Relaxed structures: Cd2HgZnTe4

In Cd2HgZnTe4, a fraction x of the Hg atoms was replaced by Mg. Every composition used one cell of 16 atoms with 2 of these sites, and the atoms and the lattice relaxed.

Cd2HgZnTe4 (Amm2), relaxed in HSE06 (VASP):
{"group": "Amm2", "cell": {"a": 4.562, "b": 9.125, "c": 12.942}, "sites": [["Cd", "4e", 0.5, 0.247, 0.2501], ["Hg", "2a", 0, 0, 0.4988], ["Te", "2b", 0.5, 0, 0.1154], ["Te", "2b", 0.5, 0, 0.6257], ["Te", "4d", 0, 0.2401, 0.8798], ["Zn", "2a", 0, 0, 0.0004]]}

Cd2HgZnTe4 (Amm2), relaxed in PBEsol (VASP):
{"group": "Amm2", "cell": {"a": 4.515, "b": 9.036, "c": 12.81}, "sites": [["Cd", "4e", 0.5, 0.2464, 0.2501], ["Hg", "2a", 0, 0, 0.4985], ["Te", "2b", 0.5, 0, 0.1148], ["Te", "2b", 0.5, 0, 0.6263], ["Te", "4d", 0, 0.239, 0.8798], ["Zn", "2a", 0, 0, 0.0006]]}

Cd4MgHgZn2Te8 (Imm2), relaxed in PBEsol (VASP):
{"group": "Imm2", "cell": {"a": 9.001, "b": 9.041, "c": 12.784}, "sites": [["Cd", "8e", 0.2493, 0.2478, 0.2499], ["Hg", "2b", 0, 0.5, 0.9987], ["Mg", "2a", 0, 0, 0.4972], ["Te", "4c", 0.2462, 0, 0.6246], ["Te", "4c", 0.2499, 0, 0.1156], ["Te", "4d", 0, 0.2387, 0.8801], ["Te", "4d", 0, 0.2594, 0.3814], ["Zn", "2a", 0, 0, 0.0008], ["Zn", "2b", 0, 0.5, 0.5006]]}

Cd4MgHgZn2Te8 (Imm2), relaxed in r2SCAN (VASP):
{"group": "Imm2", "cell": {"a": 9.076, "b": 9.11, "c": 12.902}, "sites": [["Cd", "8e", 0.2489, 0.248, 0.2499], ["Hg", "2b", 0, 0.5, 0.9985], ["Mg", "2a", 0, 0, 0.4981], ["Te", "4c", 0.2457, 0, 0.6241], ["Te", "4c", 0.2499, 0, 0.1153], ["Te", "4d", 0, 0.2384, 0.88], ["Te", "4d", 0, 0.2581, 0.3821], ["Zn", "2a", 0, 0, 0.0007], ["Zn", "2b", 0, 0.5, 0.5]]}

Cd2MgZnTe4 (Amm2), relaxed in HSE06 (VASP):
{"group": "Amm2", "cell": {"a": 4.542, "b": 9.106, "c": 12.858}, "sites": [["Cd", "4e", 0.5, 0.2491, 0.2499], ["Mg", "2a", 0, 0, 0.4994], ["Te", "2b", 0.5, 0, 0.1158], ["Te", "2b", 0.5, 0, 0.6216], ["Te", "4d", 0, 0.2428, 0.8816], ["Zn", "2a", 0, 0, 0.0001]]}

Cd2MgZnTe4 (Amm2), relaxed in PBEsol (VASP):
{"group": "Amm2", "cell": {"a": 4.5, "b": 9.039, "c": 12.725}, "sites": [["Cd", "4e", 0.5, 0.2486, 0.2499], ["Mg", "2a", 0, 0, 0.4988], ["Te", "2b", 0.5, 0, 0.1156], ["Te", "2b", 0.5, 0, 0.6227], ["Te", "4d", 0, 0.241, 0.8814], ["Zn", "2a", 0, 0, 0.0004]]}
